Pt2CoRuSi4 (Pm)

This crystal was modelled from Pt2PdNiSi4 (Pm; itself made from NiSi by substitution) by replacing Pd by Co, then replacing Ni by Ru.

How was it computed?
We optimised the atoms and lattice with plane-wave PBE in VASP, keeping the symmetry. For comparison we relaxed it with the machine-learned potential PET-OMat-S.

Computing times, on virtual CPUs of a shared server
Method | k-points | One run
PBE (VASP) | 7×10×6 | 2.9 min on 2 CPUs
PET-OMat-S | n/a | under 1 s on 1 CPU
One run is the wall time to compute the 8-atom cell from scratch, at fixed geometry with those k-points, plus any analysis of its bands, orbitals and charges, which differs between methods.

The density of states is a broadened average over interpolated bands, and can be 20% or more from the value at the Fermi level itself. The properties listed below are for a state with no moment on Co.

What does the calculation predict?
Property | Method and value
Formation energy (eV/atom) | PBE gives −0.634, PET-OMat-S gives −0.615
Volume per atom (Å³) | PBE gives 14.04, PET-OMat-S gives 14.05
Bulk modulus (GPa) | PET-OMat-S gives 187
Density of states at E_F (states/eV per atom) | PBE gives 0.25

It has no band gap in PBE, and the states at the Fermi level are mainly Ru d and Co d.

What is known of its stability?
At 0 K, PET-OMat-S finds no imaginary vibration in a supercell of 32 atoms.

Where are the atoms?
The crystal is monoclinic (Pm). Its primitive cell in fractional coordinates:
a, b, c = 5.476, 3.312, 6.192 Å; α, β, γ = 90°, 90.38°, 90°
Si 0.8208 0.5 0.5614
Si 0.171 0 0.4238
Si 0.3178 0.5 0.9349
Si 0.687 0 0.0681
Ru 0.5028 0 0.6967
Co 0.9984 0.5 0.2094
Pt 0.4969 0.5 0.2962
Pt 0.0053 0 0.8095